Relaxed structures: Pt3Ni3Al2

The amount of Fe in strained Pt3Ni3Al2 was varied, by putting it in place of one Al atom (next to 8 Ni and 4 Pt) in cells of 32 and 16 atoms. In each cell the atoms and the lattice normal to the strained plane relaxed.

Pt3Ni3Al2 (Pmmm), under +2.4% of biaxial strain in the (001) plane, spin-polarized, relaxed in PBE (VASP):
{"group": "Pmmm", "cell": {"a": 3.729, "b": 3.93, "c": 7.377}, "sites": [["Al", "1a", 0, 0, 0], ["Al", "1c", 0, 0, 0.5], ["Ni", "1f", 0.5, 0.5, 0], ["Ni", "2r", 0, 0.5, 0.2366], ["Pt", "1h", 0.5, 0.5, 0.5], ["Pt", "2s", 0.5, 0, 0.2375]]}

Fe substituting for Al (next to 8 Ni and 4 Pt) in Pt3Ni3Al2 (Pmmm), under +2.4% of biaxial strain in the (001) plane, 12.5% Fe, spin-polarized, relaxed in PBE (VASP):
{"group": "Fmmm", "cell": {"a": 7.86, "b": 14.748, "c": 14.915}, "sites": [["Al", "4b", 0, 0, 0.5], ["Al", "8c", 0, 0.25, 0.25], ["Al", "8h", 0, 0.2495, 0], ["Al", "8i", 0, 0, 0.2499], ["Fe", "4a", 0, 0, 0], ["Ni", "16k", 0.25, 0.1186, 0.25], ["Ni", "16n", 0.2471, 0, 0.1246], ["Ni", "16o", 0.2462, 0.1172, 0], ["Pt", "16j", 0.25, 0.25, 0.1242], ["Pt", "16m", 0, 0.1183, 0.3755], ["Pt", "16m", 0, 0.1195, 0.1261]]}

Fe substituting for Al (next to 8 Ni and 4 Pt) in Pt3Ni3Al2 (Pmmm), under +2.4% of biaxial strain in the (001) plane, 25% Fe, spin-polarized, relaxed in PBE (VASP):
{"group": "Fmmm", "cell": {"a": 7.458, "b": 7.86, "c": 14.738}, "sites": [["Al", "4b", 0, 0, 0.5], ["Al", "8i", 0, 0, 0.2486], ["Fe", "4a", 0, 0, 0], ["Ni", "8e", 0.25, 0.25, 0], ["Ni", "16m", 0, 0.245, 0.1173], ["Pt", "8f", 0.25, 0.25, 0.25], ["Pt", "16n", 0.246, 0, 0.3809]]}
